Relaxed structures from a DFT study of Cl on O's site in Si2ON2 (Cmc21)

They can include metastable forms and reference structures, such as a clean host or a free molecule. Learned potentials proposed many of the starting structures, and made any amorphous part.

A periodic cell (ClN64O31Si64, charge -2, atomic moments summing to 0.3 μB), relaxed in r2SCAN:
160
Lattice="-8.8846 0 9.712 8.8846 0 9.712 -8.8846 11.0019 0" pbc="T T T"
N -6.38 7.571 0.744
Si -2.827 1.888 2.391
Si -1.58 4.67 2.423
Si -6.019 7.442 2.417
Si -10.423 10.172 2.424
Si -7.35 10.193 2.418
O -4.447 7.104 2.667
O -8.885 9.79 2.806
N -1.958 0.653 3.211
N 1.974 0.663 3.219
N -2.464 3.403 3.182
N -6.94 6.189 3.167
N -6.387 8.943 3.175
Si -2.845 3.552 4.846
Si -7.302 6.335 4.841
Si -11.751 9.078 4.846
Si -6.023 9.087 4.844
Si -1.573 0.812 4.865
Si 1.575 0.82 4.867
Si -5.99 3.573 4.86
Si -1.576 6.323 4.859
O -0.001 1.142 5.119
O -4.414 3.883 5.083
O -8.886 6.629 5.069
O -4.446 9.396 5.097
N -6.395 2.081 5.625
N -2.5 2.052 5.624
N 2.489 2.066 5.63
N -1.933 4.806 5.61
N -6.859 4.853 5.591
N -6.399 7.584 5.613
N -2.499 7.567 5.612
N -10.827 10.307 5.625
N -6.94 10.316 5.63
O -8.882 4.517 7.242
Si -6.076 1.906 7.331
Si -2.909 1.911 7.288
Si 2.891 1.921 7.292
Si -7.28 4.697 7.252
Si -1.577 4.661 7.286
Si 1.575 4.67 7.293
Si -11.763 7.426 7.282
Si -6.012 7.434 7.284
Si -2.864 7.435 7.289
Si -10.463 10.172 7.295
Si -7.309 10.178 7.298
O -4.479 1.576 7.535
O 4.459 1.586 7.53
O 0 4.342 7.543
O -4.439 7.105 7.518
O -8.886 9.856 7.551
N -1.961 0.68 8.045
N 1.951 0.687 8.049
N -2.514 3.424 8.037
N 2.512 3.434 8.045
N -6.346 3.473 8.017
N -10.85 6.185 8.041
N -6.924 6.196 8.047
N -1.943 6.178 8.034
N 1.94 6.187 8.039
N -11.393 8.934 8.045
N -6.375 8.942 8.049
N -2.504 8.942 8.035
N -7.057 0.711 8.068
Cl -8.865 2.957 9.408
Si -1.58 0.822 9.714
Si 1.574 0.827 9.719
Si 7.699 0.806 9.723
Si -11.697 3.503 9.715
Si -6.048 3.523 9.726
Si -2.89 3.566 9.712
Si 2.899 3.565 9.718
Si -10.475 6.313 9.714
Si -7.295 6.322 9.72
Si -1.577 6.324 9.709
Si 1.583 6.329 9.716
Si -14.938 9.12 9.721
Si -11.776 9.082 9.718
Si -5.995 9.089 9.722
Si -2.833 9.111 9.718
Si -7.739 0.85 9.81
O -8.886 6.601 9.947
O -0.004 1.14 9.954
O 4.478 3.809 9.966
O -4.457 3.852 9.965
O 0.002 6.626 9.959
O -13.345 9.41 9.967
O -4.423 9.411 9.969
N -6.415 2.012 10.464
N 6.471 1.991 10.457
N -2.494 2.063 10.468
N 2.487 2.067 10.475
N -10.906 4.841 10.491
N -1.955 4.811 10.457
N 1.976 4.817 10.464
N -6.851 4.857 10.5
N -11.378 7.577 10.469
N -6.398 7.589 10.477
N -2.504 7.564 10.453
N -15.909 10.298 10.466
N -10.837 10.317 10.47
N -6.93 10.325 10.477
N -1.865 10.292 10.471
Si -6.04 1.903 12.113
Si -2.884 1.921 12.137
Si 2.89 1.922 12.141
Si -7.298 4.678 12.141
Si -1.574 4.669 12.13
Si 1.587 4.672 12.136
Si -11.758 7.421 12.14
Si -6.015 7.429 12.148
Si -2.869 7.431 12.126
Si -10.461 10.177 12.142
Si -7.306 10.183 12.15
O -4.452 1.611 12.389
O 4.463 1.607 12.364
O 0.006 4.349 12.365
O -8.882 4.405 12.374
O -4.442 7.102 12.378
O -8.883 9.861 12.381
N -1.952 0.683 12.891
N 1.959 0.687 12.903
N -6.414 3.416 12.903
N -2.502 3.432 12.887
N 2.511 3.433 12.896
N -10.844 6.179 12.904
N -6.929 6.188 12.911
N -1.942 6.184 12.874
N -11.38 8.93 12.894
N -6.388 8.939 12.906
N -2.504 8.931 12.889
Si -1.582 6.33 14.55
Si -1.581 0.83 14.569
Si 1.578 0.838 14.581
Si -6.039 3.564 14.566
Si -2.896 3.572 14.559
Si -7.312 6.331 14.577
Si -11.756 9.079 14.568
Si -6.02 9.092 14.583
O -0.004 1.151 14.789
O -4.468 3.89 14.797
O -8.888 6.654 14.814
O -4.44 9.398 14.815
N -2.504 2.072 15.317
N -6.95 4.817 15.33
N -2.019 4.844 15.296
N -6.396 7.578 15.331
N -2.493 7.573 15.322
N -10.84 10.322 15.313
N -6.929 10.337 15.337
Si -2.834 1.903 17.015
Si -1.599 4.69 16.956
Si -6.028 7.447 17.007
Si -10.447 10.187 16.995
Si -7.339 10.208 17.022
O -8.892 9.745 17.148
O -4.453 7.11 17.233
N -1.882 0.686 17.74
N -2.525 3.456 17.718
N -6.387 8.956 17.752

A periodic cell (ClN64O31Si64, atomic moments summing to 0.5 μB), relaxed in r2SCAN:
160
Lattice="-8.8846 0 9.712 8.8846 0 9.712 -8.8846 11.0019 0" pbc="T T T"
N -6.388 7.574 0.75
Si -2.904 1.911 2.435
Si -1.579 4.67 2.426
Si -6.015 7.429 2.423
Si -7.315 10.179 2.43
O -4.444 7.101 2.669
O -8.886 9.861 2.692
N -1.949 0.685 3.182
N 1.947 0.686 3.181
N -2.501 3.424 3.179
N -6.944 6.191 3.177
N -6.383 8.939 3.178
Si -1.573 0.829 4.855
Si 1.572 0.83 4.855
Si -6.009 3.583 4.851
Si -2.866 3.575 4.853
Si -7.31 6.335 4.851
Si -1.573 6.328 4.854
Si -11.755 9.082 4.854
Si -6.015 9.084 4.854
O -0.001 1.155 5.094
O -4.436 3.9 5.098
O -8.885 6.653 5.093
O -4.443 9.407 5.099
N -6.387 2.073 5.607
N -2.498 2.067 5.612
N 2.496 2.069 5.612
N -6.918 4.832 5.603
N -1.941 4.817 5.607
N -6.387 7.576 5.609
N -2.499 7.569 5.608
N -10.828 10.322 5.61
N -6.943 10.323 5.61
Si -6.015 1.927 7.28
Si -2.871 1.92 7.285
Si 2.87 1.922 7.285
Si -7.298 4.688 7.27
Si -1.572 4.672 7.281
Si 1.571 4.673 7.281
Si -11.76 7.428 7.282
Si -6.011 7.429 7.282
Si -2.868 7.423 7.281
Si -10.459 10.174 7.284
Si -7.312 10.175 7.284
Si -1.572 10.168 7.28
O -8.885 4.417 7.443
O -4.444 1.594 7.527
O 4.443 1.594 7.527
O -0.001 4.348 7.526
O -4.44 7.101 7.525
O -8.885 9.848 7.527
N -6.946 0.678 8.032
N -1.945 0.681 8.039
N 1.943 0.682 8.039
N -6.369 3.444 8.034
N -2.494 3.429 8.038
N 2.494 3.431 8.038
N -10.841 6.187 8.041
N -6.93 6.188 8.041
N -1.943 6.182 8.036
N 1.941 6.184 8.036
N -11.389 8.937 8.04
N -6.381 8.938 8.039
N -2.498 8.932 8.037
Cl -8.882 2.547 9.51
Si -1.573 0.825 9.713
Si 1.572 0.826 9.712
Si -7.336 0.859 9.703
Si 7.335 0.853 9.704
Si -5.983 3.572 9.713
Si -2.851 3.578 9.713
Si 2.851 3.579 9.713
Si 5.984 3.57 9.713
Si -10.467 6.32 9.713
Si -7.304 6.321 9.713
Si -1.57 6.332 9.709
Si 1.568 6.334 9.709
Si -14.908 9.086 9.708
Si -11.762 9.081 9.713
Si -6.01 9.082 9.713
Si -2.864 9.084 9.708
O -0.001 1.145 9.956
O -4.419 3.914 9.958
O 4.42 3.913 9.958
O -8.885 6.616 9.957
O -0.001 6.668 9.95
O -13.335 9.412 9.959
O -4.437 9.41 9.958
N -6.294 2.03 10.467
N 6.297 2.029 10.467
N -2.493 2.068 10.471
N 2.491 2.069 10.471
N -10.858 4.814 10.47
N -6.911 4.814 10.471
N -1.928 4.821 10.464
N 1.928 4.822 10.465
N -11.384 7.57 10.465
N -6.389 7.571 10.465
N -2.5 7.571 10.462
N -15.845 10.33 10.466
N -10.833 10.32 10.468
N -6.938 10.321 10.468
N -1.93 10.326 10.467
Si -5.981 1.912 12.147
Si -2.854 1.922 12.147
Si 2.853 1.923 12.146
Si -7.306 4.67 12.138
Si -1.57 4.678 12.14
Si 1.569 4.68 12.14
Si -11.756 7.424 12.138
Si -6.016 7.424 12.138
Si -2.871 7.427 12.135
Si -10.455 10.171 12.139
Si -7.315 10.171 12.139
Si -1.573 10.177 12.143
O -4.417 1.588 12.431
O 4.416 1.589 12.429
O -8.885 4.354 12.372
O 0 4.352 12.394
O -4.443 7.1 12.381
O -8.885 9.835 12.379
N -1.924 0.682 12.895
N 1.923 0.683 12.895
N -6.382 3.425 12.891
N -2.496 3.437 12.893
N 2.496 3.439 12.893
N -10.831 6.181 12.893
N -6.94 6.182 12.894
N -1.943 6.189 12.889
N -11.385 8.933 12.894
N -6.385 8.934 12.895
N -2.503 8.937 12.891
Si -1.57 0.829 14.57
Si 1.569 0.83 14.57
Si -6.019 3.576 14.566
Si -2.876 3.582 14.564
Si -7.313 6.329 14.566
Si -1.575 6.334 14.563
Si -11.756 9.079 14.567
Si -6.014 9.08 14.567
O 0 1.154 14.828
O -4.448 3.9 14.81
O -8.885 6.654 14.81
O -4.442 9.407 14.812
N -2.498 2.072 15.32
N -6.944 4.817 15.32
N -1.967 4.831 15.315
N -6.388 7.57 15.32
N -2.499 7.575 15.322
N -10.831 10.321 15.321
N -6.939 10.322 15.321
Si -2.87 1.926 16.993
Si -1.588 4.687 16.982
Si -6.018 7.424 16.993
Si -7.315 10.169 16.992
O -4.447 7.102 17.237
O -8.885 9.835 17.224
N -1.94 0.676 17.745
N -2.515 3.443 17.746
N -6.387 8.934 17.748

A periodic cell (ClN32O15Si32, charge -1), relaxed in r2SCAN:
80
Lattice="8.8846 -5.5009 0 -8.8846 -5.5009 0 0 -5.5009 -9.712" pbc="T T T"
O -4.446 -12.624 -9.461
O 4.497 -12.616 -9.459
O 0.023 -9.901 -9.491
N -2.444 -14.492 -9.047
N 2.497 -14.489 -9.048
N -7.025 -11.674 -8.969
N -1.942 -11.704 -8.969
N 1.99 -11.703 -8.97
N 7.078 -11.678 -8.971
N -2.432 -8.922 -8.98
N 2.479 -8.92 -8.977
Cl 0.032 -14.54 -7.679
Si 6.082 -9.113 -7.35
Si -1.566 -11.818 -7.294
Si 1.609 -11.816 -7.295
Si -6.035 -9.107 -7.349
Si -2.859 -9.074 -7.322
Si 2.908 -9.076 -7.32
Si -1.542 -6.334 -7.274
Si 1.598 -6.332 -7.272
O -4.438 -9.323 -7.165
O 4.486 -9.341 -7.165
O 0.022 -11.881 -6.99
O 0.028 -6.609 -6.939
N -2.429 -13.11 -6.556
N 2.471 -13.106 -6.552
N -6.733 -10.413 -6.471
N 6.791 -10.413 -6.474
N -2.029 -10.341 -6.531
N 2.07 -10.34 -6.531
N -2.442 -7.604 -6.537
N 2.499 -7.602 -6.537
Si -1.565 -10.187 -4.886
Si 1.609 -10.184 -4.885
Si 6.054 -7.454 -4.89
Si -6.005 -7.449 -4.889
Si -2.844 -7.444 -4.872
Si 2.894 -7.445 -4.87
Si -1.57 -4.708 -4.864
Si 1.623 -4.706 -4.862
O 0.022 -9.863 -4.701
O -4.426 -7.13 -4.662
O 4.476 -7.137 -4.656
O 0.027 -4.413 -4.676
N -1.925 -11.701 -4.132
N 1.972 -11.698 -4.129
N -6.379 -8.94 -4.095
N -2.468 -8.947 -4.105
N 2.512 -8.946 -4.103
N 6.43 -8.944 -4.097
N -1.929 -6.209 -4.091
N 1.982 -6.208 -4.091
Si -7.299 -6.337 -2.459
Si 7.341 -6.34 -2.462
Si -2.825 -9.104 -2.426
Si 2.87 -9.105 -2.423
Si -1.553 -6.343 -2.428
Si 1.606 -6.341 -2.428
Si -2.856 -3.583 -2.432
Si 2.901 -3.578 -2.429
O 0.021 -12.223 -2.238
O -4.41 -9.413 -2.194
O 4.455 -9.426 -2.2
O 0.027 -6.656 -2.174
N -1.861 -10.329 -1.71
N 1.902 -10.326 -1.707
N -6.363 -7.562 -1.687
N -2.483 -7.578 -1.686
N 2.538 -7.575 -1.685
N 6.405 -7.567 -1.69
N -1.928 -4.829 -1.683
N 1.977 -4.827 -1.681
Si -1.27 -10.16 -0.046
Si 1.315 -10.152 -0.037
Si -2.866 -7.464 -0.013
Si 2.918 -7.461 -0.012
Si -1.555 -4.693 -0.013
Si 1.602 -4.692 -0.011
Si -2.795 -1.892 -0.007
Si 2.843 -1.891 -0.005

A periodic cell (ClN32O15Si32, charge -2, atomic moments summing to 0.4 μB), relaxed in r2SCAN:
80
Lattice="8.8846 -5.5009 0 -8.8846 -5.5009 0 0 -5.5009 -9.712" pbc="T T T"
Si 2.895 -12.953 -9.708
Si 1.571 -10.164 -9.708
Si -2.845 -7.415 -9.704
Si 2.808 -7.327 -9.7
O -4.455 -12.638 -9.452
O 4.468 -12.561 -9.49
O -0.018 -9.885 -9.488
N -2.446 -14.521 -9.039
N 2.59 -14.47 -9.01
N -1.945 -11.729 -8.962
N 1.969 -11.676 -8.959
N -7.047 -11.598 -8.98
N -2.506 -8.959 -8.966
N 2.436 -8.88 -8.968
N 6.987 -11.723 -8.938
Cl 0.069 -14.52 -7.659
Si 6.066 -9.128 -7.354
Si -1.563 -11.839 -7.29
Si 1.608 -11.803 -7.283
Si -6.017 -9.086 -7.331
Si -2.87 -9.09 -7.291
Si 2.881 -9.042 -7.317
Si -1.564 -6.348 -7.274
Si 1.581 -6.282 -7.3
O 4.462 -9.317 -7.163
O 0.021 -11.877 -6.967
O -4.433 -9.32 -7.032
O 0.014 -6.581 -6.94
N -2.426 -13.129 -6.549
N 2.485 -13.076 -6.534
N -6.738 -10.389 -6.453
N -2.028 -10.364 -6.524
N 6.772 -10.422 -6.47
N 2.054 -10.315 -6.525
N -2.426 -7.627 -6.509
N 2.475 -7.566 -6.539
Si -1.576 -10.206 -4.875
Si 1.6 -10.17 -4.875
Si -2.848 -7.462 -4.855
Si 6.041 -7.469 -4.889
Si -6.012 -7.432 -4.871
Si 2.873 -7.422 -4.874
Si -1.584 -4.72 -4.862
Si 1.613 -4.688 -4.854
O 0.007 -9.868 -4.69
O 4.465 -7.137 -4.668
O 0.009 -4.412 -4.667
O -4.426 -7.133 -4.639
N -1.939 -11.721 -4.127
N 1.972 -11.678 -4.12
N -2.483 -8.969 -4.093
N 6.409 -8.961 -4.093
N -6.404 -8.918 -4.077
N 2.489 -8.918 -4.104
N -1.938 -6.221 -4.083
N 1.98 -6.184 -4.076
Si 7.327 -6.367 -2.452
Si -2.84 -9.127 -2.411
Si 2.832 -9.091 -2.416
Si -1.572 -6.356 -2.417
Si -7.313 -6.311 -2.442
Si 1.595 -6.325 -2.413
Si -2.885 -3.597 -2.426
Si 2.88 -3.554 -2.408
O 0.011 -12.255 -2.274
O -4.433 -9.414 -2.189
O 4.423 -9.418 -2.215
O 0.012 -6.623 -2.181
N -1.899 -10.366 -1.708
N 1.87 -10.307 -1.718
N -2.497 -7.596 -1.68
N 2.53 -7.553 -1.68
N 6.395 -7.597 -1.675
N -6.372 -7.539 -1.675
N -1.973 -4.85 -1.67
N 1.953 -4.804 -1.666
Si 1.164 -9.947 -0.065
Si -1.254 -10.218 -0.045
Si -2.874 -7.497 -0.002
Si -1.594 -4.709 0

A periodic cell (ClN32O15Si32, charge +1), relaxed in HSE06:
80
Lattice="8.8846 -5.5009 0 -8.8846 -5.5009 0 0 -5.5009 -9.712" pbc="T T T"
O -4.51 -12.513 -9.526
O 4.51 -12.511 -9.528
O 0 -9.901 -9.443
Cl -0.001 -14.751 -9.306
N -6.958 -11.69 -8.969
N -1.972 -11.71 -8.963
N 1.972 -11.71 -8.962
N 6.958 -11.69 -8.968
N -2.492 -8.952 -8.959
N 2.49 -8.952 -8.959
N -6.143 -8.937 -8.961
N 6.143 -8.938 -8.961
Si -1.57 -11.848 -7.292
Si 1.569 -11.848 -7.292
Si -2.823 -9.086 -7.274
Si 2.822 -9.085 -7.274
Si -1.573 -6.308 -7.28
Si 1.573 -6.308 -7.281
Si -5.926 -9.071 -7.249
Si 5.925 -9.071 -7.248
O -0.001 -12.212 -7.082
O 4.377 -9.415 -6.951
O 0 -6.596 -7.047
O -4.378 -9.415 -6.95
N -6.904 -10.306 -6.55
N 6.903 -10.305 -6.55
N -2.525 -13.066 -6.537
N 2.524 -13.066 -6.537
N -1.888 -10.326 -6.54
N 1.888 -10.326 -6.54
N -2.475 -7.564 -6.542
N 2.475 -7.563 -6.541
Si -1.561 -10.172 -4.86
Si 1.561 -10.172 -4.86
Si -6.009 -7.416 -4.859
Si -2.868 -7.414 -4.873
Si 2.868 -7.413 -4.873
Si 6.009 -7.417 -4.859
Si -1.573 -4.668 -4.877
Si 1.573 -4.668 -4.877
O 0 -4.352 -4.669
O 0 -9.844 -4.569
O -4.438 -7.099 -4.616
O 4.438 -7.099 -4.616
N -1.947 -11.679 -4.109
N 1.947 -11.679 -4.108
N -6.408 -8.924 -4.115
N -2.503 -8.929 -4.123
N 2.503 -8.928 -4.124
N 6.407 -8.924 -4.115
N -1.944 -6.176 -4.115
N 1.943 -6.176 -4.114
Si -2.926 -9.057 -2.472
Si 2.926 -9.057 -2.472
Si -7.307 -6.324 -2.443
Si -1.568 -6.348 -2.443
Si 1.566 -6.348 -2.443
Si 7.307 -6.324 -2.443
Si -2.824 -3.59 -2.446
Si 2.823 -3.59 -2.446
O 0 -12.024 -2.168
O -4.486 -9.38 -2.206
O 4.485 -9.379 -2.205
O -0.001 -6.701 -2.203
N -2.06 -10.335 -1.687
N 2.059 -10.335 -1.687
N -6.453 -7.597 -1.678
N -2.522 -7.575 -1.682
N 2.521 -7.575 -1.681
N 6.453 -7.598 -1.678
N -1.925 -4.84 -1.68
N 1.924 -4.84 -1.68
Si -2.952 -7.39 -0.024
Si 2.952 -7.389 -0.025
Si -6.964 -4.69 -0.022
Si -1.569 -4.703 -0.005
Si 1.568 -4.703 -0.005
Si 6.963 -4.691 -0.022
Si -2.833 -1.959 -0.021
Si 2.832 -1.959 -0.021

A periodic cell (ClN32O15Si32, net moment 1 μB), relaxed in HSE06:
80
Lattice="8.8846 -5.5009 0 -8.8846 -5.5009 0 0 -5.5009 -9.712" pbc="T T T"
Si -2.906 -12.945 -9.708
Si 2.906 -12.94 -9.708
Si -1.583 -10.201 -9.709
Si 1.579 -10.198 -9.71
Si -2.843 -7.433 -9.71
Si 2.841 -7.427 -9.709
O -4.472 -12.608 -9.464
O 4.472 -12.602 -9.472
O -0.002 -9.919 -9.476
N -6.97 -11.676 -8.959
N 6.966 -11.686 -8.957
N -6.298 -8.98 -8.959
N 6.302 -8.984 -8.959
N 2.469 -8.934 -8.95
N -1.988 -11.699 -8.947
N 1.988 -11.694 -8.946
N -2.476 -8.94 -8.948
Si -1.577 -11.849 -7.284
Si 1.577 -11.846 -7.283
Si -5.981 -9.096 -7.28
Si -2.851 -9.091 -7.277
Si 2.849 -9.086 -7.28
Si 5.981 -9.099 -7.28
Si -1.569 -6.33 -7.282
Si 1.568 -6.326 -7.282
O 0 -12.167 -7.064
O -4.417 -9.413 -7.001
O 4.415 -9.411 -7.006
O 0 -6.642 -7.018
N -2.497 -13.093 -6.53
N 2.499 -13.089 -6.529
N -6.93 -10.322 -6.533
N -1.931 -10.336 -6.526
N 1.93 -10.332 -6.528
N 6.927 -10.327 -6.53
N -2.485 -7.578 -6.531
N 2.486 -7.573 -6.532
Si -1.57 -10.185 -4.854
Si 1.57 -10.183 -4.855
Si -6.019 -7.431 -4.858
Si -2.874 -7.434 -4.863
Si 2.875 -7.429 -4.863
Si 6.019 -7.434 -4.859
Si -1.578 -4.68 -4.859
Si 1.576 -4.677 -4.861
O 0 -9.866 -4.6
O -4.446 -7.122 -4.621
O 4.448 -7.121 -4.622
O -0.001 -4.375 -4.63
N -1.95 -11.691 -4.099
N 1.951 -11.688 -4.099
N -6.4 -8.933 -4.096
N -2.489 -8.937 -4.101
N 2.487 -8.933 -4.105
N 6.397 -8.936 -4.095
N -1.976 -6.18 -4.106
N 1.976 -6.176 -4.105
Si -2.868 -9.09 -2.432
Si 2.866 -9.085 -2.435
Si -7.314 -6.341 -2.43
Si -1.59 -6.33 -2.44
Si 1.589 -6.327 -2.44
Si 7.314 -6.344 -2.431
Si -2.873 -3.588 -2.426
Si 2.872 -3.586 -2.427
O 0 -6.589 -2.281
O 0.001 -12.173 -2.202
O -4.44 -9.409 -2.195
O 4.438 -9.407 -2.196
N -1.944 -10.339 -1.671
N 1.943 -10.335 -1.675
N -6.396 -7.582 -1.669
N -2.512 -7.576 -1.674
N 2.512 -7.573 -1.673
N 6.399 -7.586 -1.67
N -1.966 -4.835 -1.665
N 1.963 -4.831 -1.666
Cl 0.006 -8.477 -0.215
Si 7.343 -4.656 -0.003
Si -7.341 -4.647 -0.008

A periodic cell (ClN32O15Si32, charge -1), relaxed in HSE06:
80
Lattice="8.8846 -5.5009 0 -8.8846 -5.5009 0 0 -5.5009 -9.712" pbc="T T T"
Si -1.279 -15.672 -9.695
Si 1.267 -15.655 -9.699
Si -2.841 -12.982 -9.7
Si 2.842 -12.975 -9.698
Si -1.592 -10.197 -9.704
Si 1.589 -10.191 -9.705
Si -2.865 -7.418 -9.697
Si 2.864 -7.408 -9.696
O -0.002 -9.937 -9.492
O -4.427 -12.703 -9.441
O 4.429 -12.697 -9.448
N -2.431 -14.503 -8.957
N 2.433 -14.497 -8.958
N -6.966 -11.681 -8.962
N 6.964 -11.693 -8.96
N -2.028 -11.67 -8.925
N 2.033 -11.661 -8.923
N -2.469 -8.932 -8.944
N 2.46 -8.923 -8.946
Si -1.584 -11.84 -7.281
Si 1.587 -11.835 -7.28
Si -6.039 -9.109 -7.309
Si -2.881 -9.096 -7.285
Si 2.878 -9.088 -7.289
Si 6.039 -9.115 -7.308
Si -1.571 -6.354 -7.293
Si 1.571 -6.348 -7.296
O 0.002 -12.106 -7.057
O -4.458 -9.403 -7.059
O 4.455 -9.4 -7.066
O 0 -6.671 -7.017
N -2.46 -13.113 -6.521
N 2.465 -13.106 -6.52
N 6.94 -10.35 -6.524
N -6.946 -10.342 -6.526
N -1.977 -10.343 -6.511
N 1.976 -10.335 -6.512
N -2.498 -7.592 -6.525
N 2.501 -7.584 -6.526
Si -6.038 -7.441 -4.855
Si -2.888 -7.447 -4.857
Si 2.888 -7.439 -4.858
Si 6.039 -7.447 -4.857
Si -1.583 -4.691 -4.855
Si 1.58 -4.686 -4.857
Si -1.578 -10.188 -4.847
Si 1.577 -10.183 -4.848
O -0.001 -9.871 -4.637
O -4.462 -7.143 -4.631
O 4.465 -7.141 -4.634
O -0.002 -4.394 -4.626
N -1.945 -11.697 -4.088
N 1.948 -11.689 -4.086
N -6.402 -8.938 -4.082
N -2.483 -8.941 -4.086
N 2.481 -8.934 -4.089
N 6.397 -8.944 -4.082
N -2.022 -6.175 -4.108
N 2.024 -6.167 -4.107
Si -1.602 -6.315 -2.45
Si -2.821 -9.102 -2.399
Si 2.818 -9.096 -2.402
O 0.001 -6.486 -2.441
Si -7.323 -6.34 -2.411
Si 1.604 -6.31 -2.45
Si 7.324 -6.347 -2.413
Si -2.907 -3.586 -2.414
Si 2.904 -3.579 -2.415
O -4.407 -9.428 -2.188
O 4.402 -9.429 -2.189
O 0 -1.249 -2.2
N -1.843 -10.324 -1.66
N 1.837 -10.314 -1.663
N -6.356 -7.563 -1.668
N -2.523 -7.559 -1.687
N 2.528 -7.552 -1.687
N 6.359 -7.572 -1.669
N -1.987 -4.828 -1.658
N 1.983 -4.821 -1.659
Cl 0.011 -8.114 -0.302

A periodic cell (ClN32O15Si32, charge -2, net moment 1 μB), relaxed in HSE06:
80
Lattice="8.8846 -5.5009 0 -8.8846 -5.5009 0 0 -5.5009 -9.712" pbc="T T T"
Si -1.184 -15.713 -9.706
Si -2.834 -13.013 -9.705
Si 2.86 -12.985 -9.69
Si -1.598 -10.207 -9.707
Si 1.591 -10.196 -9.696
Si -2.847 -7.414 -9.701
Si 2.857 -7.408 -9.693
Si 1.156 -15.665 -9.607
O -4.426 -12.722 -9.451
O 4.45 -12.669 -9.455
O -0.005 -9.953 -9.488
N -2.405 -14.525 -8.974
N 2.466 -14.492 -8.958
N -6.978 -11.702 -8.955
N 7.002 -11.718 -8.959
N -2.472 -8.94 -8.953
N -2.035 -11.681 -8.932
N 2.048 -11.66 -8.917
N 2.46 -8.928 -8.943
Si -1.584 -11.842 -7.29
Si 1.594 -11.828 -7.278
Si -6.039 -9.102 -7.313
Si -2.879 -9.085 -7.291
Si 2.881 -9.075 -7.285
Si 6.054 -9.124 -7.331
Si -1.539 -6.343 -7.297
Si 1.55 -6.32 -7.297
O 0.004 -12.085 -7.062
O 4.461 -9.387 -7.081
O -4.452 -9.382 -7.05
O 0.007 -6.715 -6.933
N -2.45 -13.12 -6.531
N 2.456 -13.1 -6.509
N 6.916 -10.362 -6.513
N -6.898 -10.347 -6.498
N -1.981 -10.342 -6.521
N 1.985 -10.328 -6.505
N -2.491 -7.585 -6.533
N 2.498 -7.574 -6.526
Si -1.586 -10.19 -4.856
Si 6.041 -7.456 -4.868
Si -2.891 -7.446 -4.87
Si 2.885 -7.438 -4.86
Si -1.584 -4.699 -4.86
Si 1.588 -4.687 -4.852
Si 1.578 -10.175 -4.841
Si -6.047 -7.432 -4.846
O -0.007 -9.873 -4.648
O 4.467 -7.155 -4.645
O -4.467 -7.143 -4.638
O -0.001 -4.407 -4.635
N -1.956 -11.699 -4.107
N 1.958 -11.673 -4.074
N -6.424 -8.924 -4.072
N -2.494 -8.942 -4.101
N 2.471 -8.924 -4.076
N 6.405 -8.948 -4.084
N -2.027 -6.18 -4.108
N 2.036 -6.163 -4.095
O 0.002 -6.479 -2.454
Si -1.604 -6.324 -2.454
Si -2.84 -9.111 -2.41
Si 2.808 -9.103 -2.379
Si -7.335 -6.305 -2.39
Si 1.608 -6.311 -2.443
Si 7.314 -6.335 -2.424
Si -2.904 -3.586 -2.417
Si 2.878 -3.563 -2.408
O -0.009 -12.259 -2.267
O -4.433 -9.406 -2.201
O 4.406 -9.422 -2.198
N -1.897 -10.333 -1.683
N -6.38 -7.554 -1.661
N -2.524 -7.566 -1.697
N 6.371 -7.579 -1.674
N 2.537 -7.542 -1.681
N -1.988 -4.834 -1.662
N 1.972 -4.817 -1.653
N 1.834 -10.299 -1.631
Cl 0.022 -8.077 -0.313

A periodic cell (ClN32O15Si32, charge -3), relaxed in HSE06:
80
Lattice="8.8846 -5.5009 0 -8.8846 -5.5009 0 0 -5.5009 -9.712" pbc="T T T"
Si 2.873 -12.983 -9.67
Si 1.6 -10.191 -9.686
O -4.38 -12.776 -9.492
O 4.471 -12.635 -9.479
O -0.008 -9.968 -9.491
Si -7.796 -10.179 -9.402
N -2.4 -14.575 -8.989
N -6.912 -11.73 -9.019
N -2.483 -8.973 -8.963
N 2.467 -8.927 -8.955
N -1.88 -6.26 -8.961
N 2.547 -14.474 -8.923
N -2.025 -11.708 -8.937
N 2.084 -11.636 -8.898
Si 1.403 -6.096 -7.418
Si -1.558 -11.862 -7.298
Si 1.624 -11.791 -7.263
Si -6.002 -9.065 -7.278
Si -2.864 -9.099 -7.292
Si 6.034 -9.142 -7.348
Si 2.843 -8.985 -7.278
Si -1.531 -6.359 -7.295
O 4.436 -9.337 -7.091
O 0.031 -12.074 -7.048
O -4.421 -9.372 -6.999
O -0.02 -6.762 -6.855
N 2.442 -7.489 -6.561
N -2.427 -13.145 -6.549
N 2.496 -13.047 -6.487
N -1.964 -10.361 -6.537
N 6.878 -10.385 -6.519
N 1.975 -10.28 -6.499
N -2.498 -7.598 -6.539
N -6.806 -10.31 -6.434
Si -1.587 -10.217 -4.868
Si -2.892 -7.465 -4.879
Si 6.022 -7.485 -4.895
Si 2.85 -7.399 -4.912
Si -1.584 -4.722 -4.875
Si 1.576 -10.14 -4.833
Si -6.047 -7.398 -4.819
Si 1.603 -4.671 -4.838
O 4.456 -7.164 -4.686
O -0.005 -4.416 -4.654
O -0.021 -9.883 -4.634
O -4.456 -7.141 -4.602
N -1.957 -11.737 -4.137
N 1.968 -11.632 -4.058
N -2.514 -8.974 -4.124
N 6.388 -8.978 -4.101
N -6.456 -8.886 -4.056
N 2.444 -8.876 -4.075
N -2.004 -6.21 -4.116
N 2.049 -6.136 -4.068
Si -1.586 -6.357 -2.462
Si 7.307 -6.379 -2.457
Si -2.865 -9.139 -2.438
Si 2.774 -9.09 -2.369
O 0.015 -6.515 -2.421
Si -7.335 -6.257 -2.362
Si 1.622 -6.308 -2.428
Si -2.923 -3.621 -2.432
Si 2.854 -3.544 -2.409
O -0.009 -12.255 -2.276
O -4.457 -9.399 -2.217
O 4.386 -9.433 -2.218
N -1.97 -10.392 -1.722
N -2.484 -7.614 -1.712
N 6.385 -7.625 -1.686
N -6.367 -7.535 -1.68
N 2.552 -7.525 -1.663
N -1.999 -4.87 -1.672
N 1.79 -10.255 -1.62
N 1.957 -4.802 -1.648
Cl 0.075 -8.033 -0.16
Si 7.65 -4.778 -0.061
Si -2.791 -7.554 -0.008
Si -1.598 -4.734 -0.004
Si -2.845 -1.943 0
Si 2.898 -1.927 -0.005
